Relaxed structures: Mg4Cd2TeSe5

A uniaxial stress strained Mg4Cd2TeSe5 along [001]. Positive strain is tensile. Indices refer to the conventional cell of the ordered crystal (P1). The atoms and the rest of the lattice relaxed, so that the only stress is the imposed one.

Mg4Cd2TeSe5 (P1), relaxed in PBEsol (our DFT code):
12
Lattice="1.2379 -6.4266 3.4957 1.2345 6.4278 3.4979 -7.4292 0 0.0003" pbc="T T T"
Te -0.013 -3.266 2.625
Se -3.683 -1.062 2.602
Se 0.019 1.12 2.604
Se -3.718 3.271 2.625
Mg -6.175 3.225 3.376
Mg -6.116 -5.502 3.543
Mg -2.608 -3.212 3.549
Cd -6.15 -0.985 3.541
Cd -2.468 1.102 3.511
Mg -2.458 5.36 3.505
Se 1.228 -1.085 6.174
Se -2.465 1.04 6.167

Mg4Cd2TeSe5 (P1), relaxed in vdW-DF3-opt1 (Quantum ESPRESSO):
12
Lattice="1.2405 -6.4363 3.5031 1.2351 6.435 3.5014 -7.4397 0.0011 0.0007" pbc="T T T"
Te -0.018 -3.283 2.625
Se -3.68 -1.077 2.598
Se 0.026 1.133 2.598
Se -3.731 3.288 2.622
Mg -6.183 3.234 3.381
Mg -6.124 -5.51 3.55
Cd -6.16 -0.986 3.55
Cd -2.473 1.105 3.518
Mg -2.463 5.367 3.508
Mg -2.611 -3.221 3.555
Se 1.228 -1.088 6.197
Se -2.47 1.037 6.189

Mg4Cd2TeSe5 (P1), -2% uniaxial strain along [001], relaxed in PBEsol (our DFT code):
12
Lattice="1.1853 -6.4921 3.5008 1.1821 6.4932 3.5029 -7.2804 -0.0001 0.0573" pbc="T T T"
Te -0.026 -3.297 2.625
Se -3.617 -1.073 2.638
Se 0.006 1.131 2.607
Se -3.653 3.303 2.658
Mg -6.087 3.258 3.439
Mg -2.445 5.414 3.549
Mg -6.032 -5.557 3.61
Mg -2.596 -3.246 3.589
Cd -6.066 -0.995 3.607
Cd -2.456 1.113 3.557
Se 1.162 -1.096 6.18
Se -2.454 1.05 6.209

Mg4Cd2TeSe5 (P1), -2% uniaxial strain along [001], relaxed in r2SCAN (our DFT code):
12
Lattice="1.1922 -6.5203 3.5228 1.184 6.5152 3.515 -7.3099 0.0027 0.0584" pbc="T T T"
Te -0.027 -3.322 2.634
Se -3.625 -1.096 2.644
Se 0.014 1.147 2.61
Se -3.678 3.326 2.66
Mg -6.113 3.279 3.454
Mg -6.055 -5.575 3.635
Mg -2.601 -3.266 3.607
Cd -6.091 -0.998 3.63
Cd -2.469 1.117 3.575
Mg -2.458 5.431 3.563
Se 1.165 -1.102 6.226
Se -2.468 1.044 6.254

Mg4Cd2TeSe5 (P1), -1% uniaxial strain along [001], relaxed in PBEsol (our DFT code):
12
Lattice="1.2127 -6.4582 3.4989 1.2095 6.4594 3.5011 -7.355 -0.0001 0.0272" pbc="T T T"
Te -0.019 -3.281 2.625
Se -3.649 -1.068 2.619
Se 0.014 1.126 2.605
Se -3.685 3.287 2.641
Mg -6.13 3.241 3.407
Cd -2.461 1.107 3.534
Mg -2.451 5.386 3.527
Mg -6.073 -5.528 3.576
Mg -2.601 -3.228 3.569
Cd -6.107 -0.99 3.573
Se 1.197 -1.09 6.178
Se -2.457 1.044 6.188

Mg4Cd2TeSe5 (P1), -1% uniaxial strain along [001], relaxed in r2SCAN (our DFT code):
12
Lattice="1.2193 -6.4875 3.5209 1.2107 6.4824 3.5133 -7.3848 0.0029 0.0295" pbc="T T T"
Te -0.021 -3.306 2.634
Se -3.657 -1.091 2.626
Se 0.021 1.142 2.609
Se -3.711 3.31 2.643
Mg -6.157 3.263 3.423
Mg -2.465 5.404 3.541
Mg -6.097 -5.547 3.602
Mg -2.607 -3.25 3.587
Cd -6.133 -0.993 3.597
Cd -2.474 1.111 3.552
Se 1.199 -1.096 6.223
Se -2.473 1.039 6.233

Mg4Cd2TeSe5 (P1), +1% uniaxial strain along [001], relaxed in PBEsol (our DFT code):
12
Lattice="1.2624 -6.3966 3.4916 1.2589 6.3977 3.4938 -7.5036 0.0001 -0.0255" pbc="T T T"
Te -0.008 -3.251 2.624
Se -3.717 -1.057 2.584
Se 0.024 1.115 2.602
Se -3.752 3.257 2.609
Mg -6.221 3.21 3.344
Mg -6.16 -5.477 3.511
Mg -2.616 -3.197 3.528
Cd -6.195 -0.98 3.509
Cd -2.476 1.097 3.488
Mg -2.467 5.336 3.483
Se -2.473 1.035 6.145
Se 1.258 -1.08 6.168

Mg4Cd2TeSe5 (P1), +1% uniaxial strain along [001], relaxed in r2SCAN (our DFT code):
12
Lattice="1.2692 -6.4276 3.514 1.2601 6.4226 3.5069 -7.534 0.0033 -0.0233" pbc="T T T"
Te -0.012 -3.276 2.634
Se -3.723 -1.08 2.591
Se 0.033 1.131 2.605
Se -3.779 3.281 2.613
Mg -6.25 3.232 3.362
Mg -6.186 -5.496 3.537
Mg -2.625 -3.219 3.549
Cd -6.219 -0.984 3.533
Cd -2.488 1.102 3.507
Mg -2.482 5.355 3.499
Se 1.261 -1.086 6.214
Se -2.489 1.031 6.191

Mg4Cd2TeSe5 (P1), +2% uniaxial strain along [001], relaxed in PBEsol (our DFT code):
12
Lattice="1.2863 -6.368 3.4868 1.2825 6.3692 3.489 -7.5779 0.0002 -0.0504" pbc="T T T"
Te -0.004 -3.236 2.623
Se -3.752 -1.053 2.567
Se 0.028 1.11 2.599
Se -3.786 3.243 2.594
Mg -6.267 3.195 3.313
Mg -6.205 -5.452 3.478
Mg -2.625 -3.182 3.507
Cd -6.24 -0.975 3.477
Cd -2.485 1.092 3.465
Mg -2.476 5.312 3.461
Se -2.482 1.03 6.124
Se 1.287 -1.075 6.162

Mg4Cd2TeSe5 (P1), +2% uniaxial strain along [001], relaxed in vdW-DF3-opt1 (Quantum ESPRESSO):
12
Lattice="1.2889 -6.3778 3.4941 1.2829 6.3765 3.4926 -7.5887 0.0014 -0.0498" pbc="T T T"
Te -0.01 -3.253 2.624
Se -3.749 -1.067 2.563
Se 0.036 1.123 2.593
Se -3.8 3.259 2.592
Mg -6.276 3.204 3.319
Mg -6.214 -5.46 3.484
Mg -2.628 -3.191 3.514
Cd -6.248 -0.977 3.485
Cd -2.489 1.096 3.471
Mg -2.482 5.318 3.463
Se -2.488 1.028 6.146
Se 1.287 -1.078 6.186

Mg4Cd2TeSe5 (P1), +2% uniaxial strain along [001], relaxed in r2SCAN (our DFT code):
12
Lattice="1.2928 -6.4001 3.5093 1.2833 6.3952 3.5024 -7.6085 0.0036 -0.0474" pbc="T T T"
Te -0.009 -3.262 2.633
Se -3.757 -1.075 2.574
Se 0.038 1.126 2.602
Se -3.814 3.267 2.599
Mg -6.298 3.219 3.332
Mg -6.232 -5.472 3.505
Mg -2.635 -3.205 3.529
Cd -6.264 -0.979 3.501
Cd -2.496 1.097 3.484
Mg -2.492 5.332 3.477
Se 1.29 -1.081 6.207
Se -2.499 1.027 6.17

Mg4Cd2TeSe5 (P1), +2% uniaxial strain along [001], other dimensions held, relaxed in PBEsol (our DFT code):
12
Lattice="1.2627 -6.4266 3.4957 1.2592 6.4278 3.4979 -7.5779 0 0.0003" pbc="T T T"
Te -0.021 -3.262 2.634
Se -3.77 -1.063 2.608
Se 0.01 1.12 2.611
Se -3.803 3.269 2.632
Mg -6.291 3.225 3.371
Mg -6.23 -5.499 3.538
Mg -2.648 -3.213 3.543
Cd -6.264 -0.984 3.535
Cd -2.508 1.099 3.501
Mg -2.499 5.36 3.497
Se 1.248 -1.083 6.181
Se -2.524 1.039 6.171

Mg4Cd2TeSe5 (P1), +2% uniaxial strain along [001], other dimensions held, relaxed in r2SCAN (our DFT code):
12
Lattice="1.2696 -6.4569 3.518 1.2607 6.4519 3.5107 -7.6086 0.0032 0.0023" pbc="T T T"
Te -0.026 -3.288 2.644
Se -3.775 -1.085 2.613
Se 0.021 1.135 2.614
Se -3.831 3.293 2.636
Mg -6.321 3.247 3.389
Cd -2.518 1.104 3.519
Mg -2.514 5.379 3.512
Mg -6.256 -5.519 3.563
Mg -2.658 -3.234 3.564
Cd -6.288 -0.989 3.558
Se 1.251 -1.09 6.225
Se -2.539 1.035 6.216
